Tetragonal NbFeCo3Cu3 from first principles

This crystal was derived from MoFeCo3Cu3 (P-4m2; itself made from MnNi3 by substitution) by replacing Mo by Nb.

How was it computed?
VASP relaxed the cell in PBEsol, with PBE PAW potentials (Fe, Co, Cu, Nb_sv), a 500 eV cutoff, Gaussian smearing of 0.1 eV. A copy was also relaxed with the machine-learned potential MACE-MPA-0.

Computing times, on virtual CPUs of a shared server
Method | k-points | One run
PBEsol (VASP) | 11×11×5 | 2.5 min on 6 CPUs
MACE-MPA-0 | n/a | under 1 s on 1 CPU
One run is the wall time to compute the 8-atom cell from scratch, at fixed geometry with those k-points, plus any analysis of its bands, orbitals and charges, which differs between methods.

The density of states is a broadened average over interpolated bands, and can be 20% or more from the value at the Fermi level itself. The spins were started parallel, and another order may lie lower.

What does the calculation predict?
Property | Method and value
Formation energy (eV/atom) | PBEsol gives 0.051, MACE-MPA-0 gives 0.069
Spin moment per atom (μB) | PBEsol gives 0.56
Volume per atom (Å³) | PBEsol gives 11.53, MACE-MPA-0 gives 12.17
Bulk modulus (GPa) | MACE-MPA-0 gives 175
Density of states at E_F (states/eV per atom) | PBEsol gives 0.60

It has no band gap in PBEsol, and the states at the Fermi level are mainly Co d and Fe d.

What is known of its stability?
At 0 K, MACE-MPA-0 finds no imaginary vibration in a supercell of 32 atoms. In PBEsol it is unstable against its elements.

Where are the atoms?
{"space_group": "P-4m2 (No. 115)", "abc_angstrom": [3.578, 3.578, 7.201], "angles": [90, 90, 90], "sites": [["Fe", "1a", 0, 0, 0], ["Co", "2g", 0.5, 0, 0.2419], ["Co", "1c", 0.5, 0.5, 0.5], ["Cu", "1b", 0.5, 0.5, 0], ["Cu", "2g", 0, 0.5, 0.2383], ["Nb", "1d", 0, 0, 0.5]]}